Relaxed structures: Zr2TiC3

In Zr2TiC3, every Ti atom was replaced by V, Hf or Ta. Each began in the structure of Zr2TiC3, and the atoms and the lattice relaxed within its symmetry.

Zr2TiC3 (Immm), relaxed in r2SCAN (our DFT code):
{"group": "Immm", "cell": {"a": 3.25, "b": 4.61, "c": 9.735}, "sites": [["C", "2d", 0, 0.5, 0], ["C", "4j", 0, 0.5, 0.3408], ["Ti", "2a", 0, 0, 0], ["Zr", "4i", 0, 0, 0.3339]]}

Zr2TiC3 (Immm), relaxed in PBEsol (our DFT code):
{"group": "Immm", "cell": {"a": 3.222, "b": 4.568, "c": 9.65}, "sites": [["C", "2d", 0, 0.5, 0], ["C", "4j", 0, 0.5, 0.341], ["Ti", "2a", 0, 0, 0], ["Zr", "4i", 0, 0, 0.3336]]}

Zr2TiC3 (Immm), relaxed in MS-B86bl (VASP):
{"group": "Immm", "cell": {"a": 3.252, "b": 4.614, "c": 9.742}, "sites": [["C", "2d", 0, 0.5, 0], ["C", "4j", 0, 0.5, 0.3407], ["Ti", "2a", 0, 0, 0], ["Zr", "4i", 0, 0, 0.3337]]}

Zr2TiC3 (Immm), relaxed in r2SCAN+D3(BJ)-ATM (our DFT code):
{"group": "Immm", "cell": {"a": 3.242, "b": 4.599, "c": 9.712}, "sites": [["C", "2d", 0, 0.5, 0], ["C", "4j", 0, 0.5, 0.3409], ["Ti", "2a", 0, 0, 0], ["Zr", "4i", 0, 0, 0.3338]]}

Zr2VC3 (Immm), relaxed in r2SCAN (our DFT code):
{"group": "Immm", "cell": {"a": 3.205, "b": 4.566, "c": 9.596}, "sites": [["C", "2d", 0, 0.5, 0], ["C", "4j", 0, 0.5, 0.345], ["V", "2a", 0, 0, 0], ["Zr", "4i", 0, 0, 0.3334]]}

Zr2VC3 (Immm), relaxed in MS-B86bl (VASP):
{"group": "Immm", "cell": {"a": 3.207, "b": 4.568, "c": 9.595}, "sites": [["C", "2d", 0, 0.5, 0], ["C", "4j", 0, 0.5, 0.3451], ["V", "2a", 0, 0, 0], ["Zr", "4i", 0, 0, 0.3332]]}

Zr2HfC3 (Immm), relaxed in r2SCAN (our DFT code):
{"group": "Immm", "cell": {"a": 3.315, "b": 4.688, "c": 9.945}, "sites": [["C", "2d", 0, 0.5, 0], ["C", "4j", 0, 0.5, 0.3353], ["Hf", "2a", 0, 0, 0], ["Zr", "4i", 0, 0, 0.3333]]}

Zr2HfC3 (Immm), relaxed in MS-B86bl (VASP):
{"group": "Immm", "cell": {"a": 3.312, "b": 4.685, "c": 9.939}, "sites": [["C", "2d", 0, 0.5, 0], ["C", "4j", 0, 0.5, 0.3355], ["Hf", "2a", 0, 0, 0], ["Zr", "4i", 0, 0, 0.3333]]}

Zr2TaC3 (Immm), relaxed in r2SCAN (our DFT code):
{"group": "Immm", "cell": {"a": 3.263, "b": 4.616, "c": 9.813}, "sites": [["C", "2d", 0, 0.5, 0], ["C", "4j", 0, 0.5, 0.3407], ["Ta", "2a", 0, 0, 0], ["Zr", "4i", 0, 0, 0.333]]}

Zr2TaC3 (Immm), relaxed in MS-B86bl (VASP):
{"group": "Immm", "cell": {"a": 3.262, "b": 4.615, "c": 9.807}, "sites": [["C", "2d", 0, 0.5, 0], ["C", "4j", 0, 0.5, 0.3404], ["Ta", "2a", 0, 0, 0], ["Zr", "4i", 0, 0, 0.3329]]}

Zr2TaC3 (Immm), relaxed in r2SCAN+D3(BJ)-ATM (our DFT code):
{"group": "Immm", "cell": {"a": 3.256, "b": 4.606, "c": 9.793}, "sites": [["C", "2d", 0, 0.5, 0], ["C", "4j", 0, 0.5, 0.3407], ["Ta", "2a", 0, 0, 0], ["Zr", "4i", 0, 0, 0.3329]]}

Zr2VC3 (Immm), held on the lattice of Zr2TiC3, relaxed in r2SCAN (our DFT code):
{"group": "Immm", "cell": {"a": 3.249, "b": 4.61, "c": 9.735}, "sites": [["C", "2d", 0, 0.5, 0], ["C", "4j", 0, 0.5, 0.3444], ["V", "2a", 0, 0, 0], ["Zr", "4i", 0, 0, 0.3338]]}

Zr2VC3 (Immm), held on the lattice of Zr2TiC3, relaxed in PBEsol (our DFT code):
{"group": "Immm", "cell": {"a": 3.222, "b": 4.568, "c": 9.65}, "sites": [["C", "2d", 0, 0.5, 0], ["C", "4j", 0, 0.5, 0.3447], ["V", "2a", 0, 0, 0], ["Zr", "4i", 0, 0, 0.3334]]}

Zr2VC3 (Immm), held on the lattice of Zr2TiC3, relaxed in MS-B86bl (VASP):
{"group": "Immm", "cell": {"a": 3.252, "b": 4.614, "c": 9.742}, "sites": [["C", "2d", 0, 0.5, 0], ["C", "4j", 0, 0.5, 0.3446], ["V", "2a", 0, 0, 0], ["Zr", "4i", 0, 0, 0.3337]]}
